Relaxed structures: Ta3MoN2

The Mo and Ta atoms of Ta3MoN2 were arranged in different patterns on the sites that they share. All patterns used one cell of 12 atoms with 8 of these sites, and the atoms and the lattice relaxed.

Ta3MoN2 (P-3m1), P-3m1 order with 25% unlike pairs, relaxed in PBEsol:
{"group": "P-3m1", "cell": {"a": 3.07, "c": 18.998}, "sites": [["Mo", "2d", "1/3", "2/3", 0.6861], ["N", "2c", 0, 0, 0.1269], ["N", "2c", 0, 0, 0.3745], ["Ta", "2d", "1/3", "2/3", 0.1917], ["Ta", "2d", "1/3", "2/3", 0.4379], ["Ta", "2d", "1/3", "2/3", 0.9371]]}

Ta3MoN2 (P-3m1), P-3m1 order with 12% unlike pairs, relaxed in r2SCAN:
{"group": "P-3m1", "cell": {"a": 3.058, "c": 19.365}, "sites": [["Mo", "2d", "1/3", "2/3", 0.061], ["N", "1a", 0, 0, 0], ["N", "1b", 0, 0, 0.5], ["N", "2c", 0, 0, 0.2461], ["Ta", "2d", "1/3", "2/3", 0.3109], ["Ta", "2d", "1/3", "2/3", 0.5659], ["Ta", "2d", "1/3", "2/3", 0.8192]]}

Ta3MoN2 (P-3m1), P-3m1 order with 12% unlike pairs, relaxed in PBEsol:
{"group": "P-3m1", "cell": {"a": 3.067, "c": 19.029}, "sites": [["Mo", "2d", "1/3", "2/3", 0.0594], ["N", "1a", 0, 0, 0], ["N", "1b", 0, 0, 0.5], ["N", "2c", 0, 0, 0.2459], ["Ta", "2d", "1/3", "2/3", 0.31], ["Ta", "2d", "1/3", "2/3", 0.5649], ["Ta", "2d", "1/3", "2/3", 0.8189]]}
